Relaxed structures: WSeS

In WSeS, one S atom in 8 was replaced by P, Cl or Te. All runs used one cell of 24 atoms, in which the atoms and the lattice relaxed.

P substituting for S in WSeS (P-6m2), 1 in 8, relaxed in PBE+D3(BJ) (VASP):
{"group": "P3m1", "cell": {"a": 6.452, "c": 12.277}, "sites": [["P", "1a", 0, 0, 0.1201], ["S", "1a", 0, 0, 0.374], ["S", "3d", 0.0008, 0.5004, 0.1227], ["S", "3d", 0.5014, 0.0027, 0.3735], ["Se", "1c", "2/3", "1/3", 0.6136], ["Se", "1c", "2/3", "1/3", 0.8907], ["Se", "3d", 0.1658, 0.3316, 0.8912], ["Se", "3d", 0.1668, 0.3337, 0.6131], ["W", "1a", 0, 0, 0.752], ["W", "1c", "2/3", "1/3", 0.2472], ["W", "3d", 0.0005, 0.5003, 0.7526], ["W", "3d", 0.1662, 0.3324, 0.2477]]}

Cl substituting for S in WSeS (P-6m2), 1 in 8, relaxed in PBE+D3(BJ) (VASP):
{"group": "P3m1", "cell": {"a": 6.435, "c": 12.478}, "sites": [["Cl", "1a", 0, 0, 0.1169], ["S", "1a", 0, 0, 0.3721], ["S", "3d", 0.0021, 0.501, 0.3765], ["S", "3d", 0.5006, 0.0011, 0.1263], ["Se", "1c", "2/3", "1/3", 0.6123], ["Se", "1c", "2/3", "1/3", 0.8871], ["Se", "3d", 0.1666, 0.3331, 0.6126], ["Se", "3d", 0.1669, 0.3337, 0.8867], ["W", "1a", 0, 0, 0.7498], ["W", "1c", "2/3", "1/3", 0.2514], ["W", "3d", 0.1705, 0.341, 0.2517], ["W", "3d", 0.5002, 0.0004, 0.7497]]}

Te substituting for S in WSeS (P-6m2), 1 in 8, relaxed in PBE+D3(BJ) (VASP):
{"group": "P3m1", "cell": {"a": 6.467, "c": 12.682}, "sites": [["S", "1a", 0, 0, 0.3747], ["S", "3d", 0.0002, 0.5001, 0.1342], ["S", "3d", 0.501, 0.002, 0.3792], ["Se", "1c", "2/3", "1/3", 0.6114], ["Se", "1c", "2/3", "1/3", 0.8815], ["Se", "3d", 0.1663, 0.3326, 0.6119], ["Se", "3d", 0.1679, 0.3358, 0.8803], ["Te", "1a", 0, 0, 0.1043], ["W", "1a", 0, 0, 0.747], ["W", "1c", "2/3", "1/3", 0.2561], ["W", "3d", 0.1696, 0.3392, 0.2568], ["W", "3d", 0.5005, 0.001, 0.746]]}
